Relaxed structures: TaNbCN

A uniaxial stress strained TaNbCN along [010]. Positive strain is tensile. Indices refer to the conventional cell of the ordered crystal (Pmm2). The atoms and the rest of the lattice relaxed, so that the only stress is the imposed one.

TaNbCN (Pmm2), +1% uniaxial strain along [010], relaxed in r2SCAN (VASP):
{"group": "Pmm2", "cell": {"a": 2.862, "b": 3.037, "c": 5.167}, "sites": [["C", "1a", 0, 0, 0.3321], ["N", "1b", 0, 0.5, 0.8341], ["Nb", "1c", 0.5, 0, 0.6649], ["Ta", "1d", 0.5, 0.5, 0.1689]]}

TaNbCN (Pmm2), +1% uniaxial strain along [010], relaxed in PBE (VASP):
{"group": "Pmm2", "cell": {"a": 2.871, "b": 3.043, "c": 5.178}, "sites": [["C", "1a", 0, 0, 0.3328], ["N", "1b", 0, 0.5, 0.8334], ["Nb", "1c", 0.5, 0, 0.6652], ["Ta", "1d", 0.5, 0.5, 0.1686]]}

TaNbCN (Pmm2), +2% uniaxial strain along [010], relaxed in r2SCAN (VASP):
{"group": "Pmm2", "cell": {"a": 2.859, "b": 3.067, "c": 5.15}, "sites": [["C", "1a", 0, 0, 0.3317], ["N", "1b", 0, 0.5, 0.8337], ["Nb", "1c", 0.5, 0, 0.6653], ["Ta", "1d", 0.5, 0.5, 0.1693]]}

TaNbCN (Pmm2), +2% uniaxial strain along [010], relaxed in PBE (VASP):
{"group": "Pmm2", "cell": {"a": 2.868, "b": 3.073, "c": 5.161}, "sites": [["C", "1a", 0, 0, 0.3323], ["N", "1b", 0, 0.5, 0.8331], ["Nb", "1c", 0.5, 0, 0.6656], ["Ta", "1d", 0.5, 0.5, 0.1691]]}

TaNbCN (Pmm2), +3% uniaxial strain along [010], relaxed in r2SCAN (VASP):
{"group": "Pmm2", "cell": {"a": 2.856, "b": 3.097, "c": 5.131}, "sites": [["C", "1a", 0, 0, 0.3313], ["N", "1b", 0, 0.5, 0.8333], ["Nb", "1c", 0.5, 0, 0.6657], ["Ta", "1d", 0.5, 0.5, 0.1697]]}

TaNbCN (Pmm2), +3% uniaxial strain along [010], relaxed in PBE (VASP):
{"group": "Pmm2", "cell": {"a": 2.865, "b": 3.103, "c": 5.143}, "sites": [["C", "1a", 0, 0, 0.3319], ["N", "1b", 0, 0.5, 0.8327], ["Nb", "1c", 0.5, 0, 0.666], ["Ta", "1d", 0.5, 0.5, 0.1694]]}

TaNbCN (Pmm2), +3% uniaxial strain along [010], other dimensions held, relaxed in r2SCAN (VASP):
{"group": "Pmm2", "cell": {"a": 2.865, "b": 3.097, "c": 5.183}, "sites": [["C", "1a", 0, 0, 0.3316], ["N", "1b", 0, 0.5, 0.8339], ["Nb", "1c", 0.5, 0, 0.6651], ["Ta", "1d", 0.5, 0.5, 0.1695]]}

TaNbCN (Pmm2), +3% uniaxial strain along [010], other dimensions held, relaxed in PBE (VASP):
{"group": "Pmm2", "cell": {"a": 2.875, "b": 3.103, "c": 5.192}, "sites": [["C", "1a", 0, 0, 0.3322], ["N", "1b", 0, 0.5, 0.8332], ["Nb", "1c", 0.5, 0, 0.6654], ["Ta", "1d", 0.5, 0.5, 0.1692]]}
